Computed properties of In3AlBi4 (Pm)

In3AlBi4 was derived from In3AlSb4 (Pm; itself made from InSb by substitution) by replacing Sb by Bi.

Our DFT code relaxed the cell in r2SCAN, with our DFT code's soft PAW datasets, plane waves to 500 eV, Gaussian smearing of 0.1 eV. A copy was also relaxed with PBEsol (our DFT code) and the machine-learned potential MACE-MPA-0.

Computing times, on virtual CPUs of a shared AMD EPYC server
Method | k-points | One run
r2SCAN (our DFT code) | 5×9×5 | 2.6 min on 1 CPU
PBEsol (our DFT code) | 5×9×5 | 1.9 min on 1 CPU
r2SCAN+rVV10 (VASP) | 5×9×5 | not given
HLE17 (VASP) | 5×9×5 | not given
HSE06 (our DFT code) | 5×9×5 | 81 s on 8 CPUs
MACE-MPA-0 | n/a | under 1 s on 1 CPU
One run is the wall time to compute the 8-atom cell from scratch, at fixed geometry with those k-points, plus any analysis of its bands, orbitals and charges, which differs between methods.

The density of states is a broadened average over interpolated bands, and can be 20% or more from the value at the Fermi level itself.

data_In3AlBi4
_symmetry_space_group_name_H-M 'Pm'
_symmetry_Int_Tables_number 6
_cell_length_a 7.733
_cell_length_b 4.692
_cell_length_c 8.132
_cell_angle_alpha 90
_cell_angle_beta 90.01
_cell_angle_gamma 90
loop_
_atom_site_label
_atom_site_fract_x
_atom_site_fract_y
_atom_site_fract_z
Al1 0.4865 0.5 0.8335
In1 0.9875 0.5 0.1614
In2 0.4877 0 0.3343
In3 0.9907 0 0.6712
Bi1 0.8457 0.5 0.831
Bi2 0.3658 0.5 0.1542
Bi3 0.8658 0 0.335
Bi4 0.3704 0 0.6793

At 0 K, r2SCAN finds no imaginary vibration at the zone centre.

Property | r2SCAN | PBEsol | MACE-MPA-0
Formation energy (eV/atom) | −0.044 | 0.085 | 0.034
Volume per atom (Å³) | 36.88 | 36.32 | 37.79
Bulk modulus (GPa) | n/a | 37 | 34
Density of states at E_F (states/eV per atom) | 0.03 | 0.05 | n/a
Shear modulus (GPa) | n/a | 16 | 12
Debye temperature from elasticity (K) | n/a | 153 | 133
Highest phonon at Γ (cm⁻¹) | 267 | 264 | 239

It has no band gap in r2SCAN, and the states at the Fermi level are mainly Bi p.